Relaxed structures: RuCu4Al5

One point defect at a time was put into RuCu4Al5: Cu-on-Al antisite (next to 5 Cu and 1 Ru); Cu-on-Al antisite (next to 3 Al, 7 Cu and 1 Ru); H interstitial. The perfect cell has 30 atoms. Its lattice was held, and the atoms relaxed.

RuCu4Al5 (Cm), relaxed in r2SCAN+rVV10:
{"group": "Cm", "cell": {"a": 12.12, "b": 4.067, "c": 6.694, "beta": 122.93}, "sites": [["Al", "2a", 0.002, 0.5, 0.5165], ["Al", "2a", 0.1232, 0.5, 0.241], ["Al", "2a", 0.165, 0, 0.8524], ["Al", "2a", 0.3433, 0.5, 0.1371], ["Al", "2a", 0.3768, 0, 0.7795], ["Cu", "2a", 0.008, 0, 0.9947], ["Cu", "2a", 0.0892, 0, 0.4244], ["Cu", "2a", 0.2583, 0, 0.2993], ["Cu", "2a", 0.3945, 0.5, 0.547], ["Ru", "2a", 0.2398, 0.5, 0.7083]]}

A neutral Cu-on-Al antisite (next to 3 Al, 7 Cu and 1 Ru) in RuCu4Al5 (Cm), 30-atom cell, relaxed in r2SCAN:
30
Lattice="3.819 0 -5.5235 6.0728 -6.1128 0.178 -6.0728 -6.1128 -0.178" pbc="T T T"
Al 1.395 -8.182 -4.82
Al 1.395 -4.044 -4.82
Al 7.373 -6.113 -4.651
Cu 4.349 -6.113 -4.18
Al 4.404 -10.196 -4.133
Al 4.404 -2.029 -4.133
Cu -0.272 -6.113 -3.922
Cu 5.814 -8.132 -3.791
Cu 5.814 -4.093 -3.791
Cu -2.835 -6.113 -3.338
Cu 3.318 -8.158 -3.143
Cu 3.318 -4.067 -3.143
Al 1.944 -6.113 -2.791
Al 1.866 -10.183 -2.653
Al 1.866 -2.042 -2.653
Cu 0.467 -8.138 -2.535
Cu 0.467 -4.087 -2.535
Cu 6.511 -6.113 -2.346
Ru -2.032 -8.111 -1.7
Ru -2.032 -4.115 -1.7
Ru 4.016 -6.113 -1.505
Al -0.677 -10.187 -1.29
Al -0.677 -2.038 -1.29
Al -0.593 -6.113 -1.162
Al -3.503 -6.113 -0.917
Al 2.551 -8.151 -0.772
Al 2.551 -4.074 -0.772
Cu -5.961 -6.113 -0.203
Cu 0.121 -8.201 -0.026
Cu 0.121 -4.024 -0.026

A neutral Cu-on-Al antisite (next to 3 Al, 7 Cu and 1 Ru) in RuCu4Al5 (Cm), 30-atom cell, relaxed in PBEsol:
30
Lattice="3.8089 0 -5.5097 6.0603 -6.0967 0.18 -6.0603 -6.0967 -0.18" pbc="T T T"
Al 1.406 -8.173 -4.805
Al 1.406 -4.021 -4.805
Al 7.369 -6.097 -4.635
Cu 4.341 -6.097 -4.174
Al 4.396 -10.17 -4.129
Al 4.396 -2.023 -4.129
Cu -0.28 -6.097 -3.904
Cu 5.802 -8.106 -3.783
Cu 5.802 -4.087 -3.783
Cu -2.823 -6.097 -3.324
Cu 3.329 -8.138 -3.125
Cu 3.329 -4.055 -3.125
Al 1.943 -6.097 -2.81
Al 1.858 -10.157 -2.653
Al 1.858 -2.036 -2.653
Cu 0.452 -8.117 -2.534
Cu 0.452 -4.076 -2.534
Cu 6.479 -6.097 -2.343
Ru -2.032 -8.082 -1.7
Ru -2.032 -4.112 -1.7
Ru 4.005 -6.097 -1.507
Al -0.682 -10.157 -1.283
Al -0.682 -2.036 -1.283
Al -0.582 -6.097 -1.138
Al -3.507 -6.097 -0.904
Al 2.533 -8.125 -0.769
Al 2.533 -4.068 -0.769
Cu -5.954 -6.097 -0.208
Cu 0.122 -8.181 -0.026
Cu 0.122 -4.012 -0.026

A neutral H interstitial in RuCu4Al5 (Cm), 30-atom cell, relaxed in r2SCAN:
31
Lattice="3.819 0 -5.5235 6.0728 -6.1128 0.178 -6.0728 -6.1128 -0.178" pbc="T T T"
Al 1.397 -8.144 -4.808
Al 1.397 -4.082 -4.808
Al 7.479 -6.113 -4.546
Al 4.371 -10.188 -4.14
Al 4.394 -6.113 -4.103
Al 4.371 -2.037 -4.14
Cu -0.279 -6.113 -3.96
Cu 5.813 -8.171 -3.784
Cu 5.813 -4.055 -3.784
Cu -2.772 -6.113 -3.299
Cu 3.274 -8.157 -3.123
Cu 3.274 -4.069 -3.123
Al 1.86 -6.113 -2.811
Al 1.85 -10.212 -2.66
Al 1.85 -2.014 -2.66
Cu 0.443 -8.156 -2.523
Cu 0.443 -4.07 -2.523
Cu 6.427 -6.113 -2.337
Ru -2.058 -8.137 -1.694
Ru -2.058 -4.089 -1.694
Ru 3.888 -6.113 -1.432
Al -0.696 -10.192 -1.263
Al -0.646 -6.113 -1.259
Al -0.696 -2.034 -1.263
Al -3.508 -6.113 -0.912
H 2.392 -6.113 -0.827
Al 2.535 -8.257 -0.738
Al 2.535 -3.969 -0.738
Cu -5.984 -6.113 -0.199
Cu 0.103 -8.151 -0.009
Cu 0.103 -4.074 -0.009

A neutral H interstitial in RuCu4Al5 (Cm), 30-atom cell, relaxed in PBEsol:
31
Lattice="3.8089 0 -5.5097 6.0603 -6.0967 0.18 -6.0603 -6.0967 -0.18" pbc="T T T"
Al 1.407 -8.13 -4.793
Al 1.407 -4.064 -4.793
Al 7.477 -6.097 -4.53
Al 4.364 -10.162 -4.137
Al 4.391 -6.097 -4.101
Al 4.364 -2.032 -4.137
Cu -0.282 -6.097 -3.949
Cu 5.8 -8.15 -3.772
Cu 5.8 -4.044 -3.772
Cu -2.752 -6.097 -3.287
Cu 3.281 -8.136 -3.107
Cu 3.281 -4.058 -3.107
Al 1.854 -6.097 -2.814
Al 1.841 -10.187 -2.658
Al 1.841 -2.006 -2.658
Cu 0.429 -8.134 -2.522
Cu 0.429 -4.059 -2.522
Cu 6.393 -6.097 -2.336
Ru -2.056 -8.113 -1.694
Ru -2.056 -4.081 -1.694
Ru 3.873 -6.097 -1.431
Al -0.7 -10.165 -1.256
Al -0.639 -6.097 -1.251
Al -0.7 -2.028 -1.256
Al -3.507 -6.097 -0.905
H 2.369 -6.097 -0.801
Al 2.518 -8.237 -0.735
Al 2.518 -3.957 -0.735
Cu -5.968 -6.097 -0.206
Cu 0.104 -8.131 -0.012
Cu 0.104 -4.063 -0.012

A neutral H interstitial in RuCu4Al5 (Cm), 30-atom cell, relaxed in r2SCAN+rVV10:
31
Lattice="3.8058 0 -5.5068 6.0572 -6.1007 0.1812 -6.0572 -6.1007 -0.1812" pbc="T T T"
Al 1.391 -8.129 -4.795
Al 1.391 -4.073 -4.795
Al 7.457 -6.101 -4.53
Al 4.358 -10.168 -4.132
Al 4.382 -6.101 -4.095
Al 4.358 -2.033 -4.132
Cu -0.286 -6.101 -3.943
Cu 5.792 -8.154 -3.765
Cu 5.792 -4.047 -3.765
Cu -2.768 -6.101 -3.292
Cu 3.265 -8.141 -3.112
Cu 3.265 -4.06 -3.112
Al 1.853 -6.101 -2.806
Al 1.844 -10.191 -2.656
Al 1.844 -2.011 -2.656
Cu 0.441 -8.139 -2.515
Cu 0.441 -4.062 -2.515
Cu 6.41 -6.101 -2.327
Ru -2.051 -8.12 -1.694
Ru -2.051 -4.082 -1.694
Ru 3.881 -6.101 -1.43
Al -0.692 -10.171 -1.258
Al -0.641 -6.101 -1.252
Al -0.692 -2.03 -1.258
Al -3.504 -6.101 -0.909
H 2.384 -6.101 -0.824
Al 2.524 -8.24 -0.734
Al 2.524 -3.961 -0.734
Cu -5.97 -6.101 -0.202
Cu 0.102 -8.135 -0.009
Cu 0.102 -4.067 -0.009
